Relaxed structures: YTaO4

Biaxial strain was applied to YTaO4 in the (001) plane. Positive strain is tensile. Indices refer to the conventional cell of the ordered crystal (I-4m2). The atoms and the rest of the lattice relaxed, so that the only stress is the imposed one.

YTaO4 (I-4m2), relaxed in r2SCAN+rVV10 (VASP):
{"group": "I-4m2", "cell": {"a": 3.99, "c": 11.055}, "sites": [["O", "4e", 0, 0, 0.2249], ["O", "4f", 0, 0.5, 0.0721], ["Ta", "2c", 0, 0.5, 0.25], ["Y", "2a", 0, 0, 0]]}

YTaO4 (I-4m2), +0.8% biaxial strain in the (001) plane, relaxed in r2SCAN (VASP):
{"group": "I-4m2", "cell": {"a": 4.026, "c": 10.988}, "sites": [["O", "4e", 0, 0, 0.2255], ["O", "4f", 0, 0.5, 0.0713], ["Ta", "2c", 0, 0.5, 0.25], ["Y", "2a", 0, 0, 0]]}

YTaO4 (I-4m2), +0.8% biaxial strain in the (001) plane, relaxed in PBEsol (GPAW):
{"group": "I-4m2", "cell": {"a": 4.024, "c": 10.861}, "sites": [["O", "4e", 0, 0, 0.2251], ["O", "4f", 0, 0.5, 0.0694], ["Ta", "2c", 0, 0.5, 0.25], ["Y", "2a", 0, 0, 0]]}

YTaO4 (I-4m2), +1.6% biaxial strain in the (001) plane, relaxed in r2SCAN (VASP):
{"group": "I-4m2", "cell": {"a": 4.058, "c": 10.889}, "sites": [["O", "4e", 0, 0, 0.226], ["O", "4f", 0, 0.5, 0.0701], ["Ta", "2c", 0, 0.5, 0.25], ["Y", "2a", 0, 0, 0]]}

YTaO4 (I-4m2), +1.6% biaxial strain in the (001) plane, relaxed in PBEsol (GPAW):
{"group": "I-4m2", "cell": {"a": 4.056, "c": 10.763}, "sites": [["O", "4e", 0, 0, 0.2258], ["O", "4f", 0, 0.5, 0.0682], ["Ta", "2c", 0, 0.5, 0.25], ["Y", "2a", 0, 0, 0]]}

YTaO4 (I-4m2), +2.4% biaxial strain in the (001) plane, relaxed in r2SCAN (VASP):
{"group": "I-4m2", "cell": {"a": 4.09, "c": 10.795}, "sites": [["O", "4e", 0, 0, 0.2265], ["O", "4f", 0, 0.5, 0.069], ["Ta", "2c", 0, 0.5, 0.25], ["Y", "2a", 0, 0, 0]]}

YTaO4 (I-4m2), +2.4% biaxial strain in the (001) plane, relaxed in PBEsol (GPAW):
{"group": "I-4m2", "cell": {"a": 4.088, "c": 10.671}, "sites": [["O", "4e", 0, 0, 0.2263], ["O", "4f", 0, 0.5, 0.067], ["Ta", "2c", 0, 0.5, 0.25], ["Y", "2a", 0, 0, 0]]}

YTaO4 (I-4m2), +2.4% biaxial strain in the (001) plane, relaxed in r2SCAN+rVV10 (VASP):
{"group": "I-4m2", "cell": {"a": 4.086, "c": 10.752}, "sites": [["O", "4e", 0, 0, 0.2268], ["O", "4f", 0, 0.5, 0.0684], ["Ta", "2c", 0, 0.5, 0.25], ["Y", "2a", 0, 0, 0]]}

YTaO4 (I-4m2), +2.4% biaxial strain in the (001) plane, other dimensions held, relaxed in r2SCAN (VASP):
{"group": "I-4m2", "cell": {"a": 4.09, "c": 11.093}, "sites": [["O", "4e", 0, 0, 0.2254], ["O", "4f", 0, 0.5, 0.0724], ["Ta", "2c", 0, 0.5, 0.25], ["Y", "2a", 0, 0, 0]]}

YTaO4 (I-4m2), +2.4% biaxial strain in the (001) plane, other dimensions held, relaxed in PBEsol (GPAW):
{"group": "I-4m2", "cell": {"a": 4.088, "c": 10.978}, "sites": [["O", "4e", 0, 0, 0.2249], ["O", "4f", 0, 0.5, 0.0706], ["Ta", "2c", 0, 0.5, 0.25], ["Y", "2a", 0, 0, 0]]}
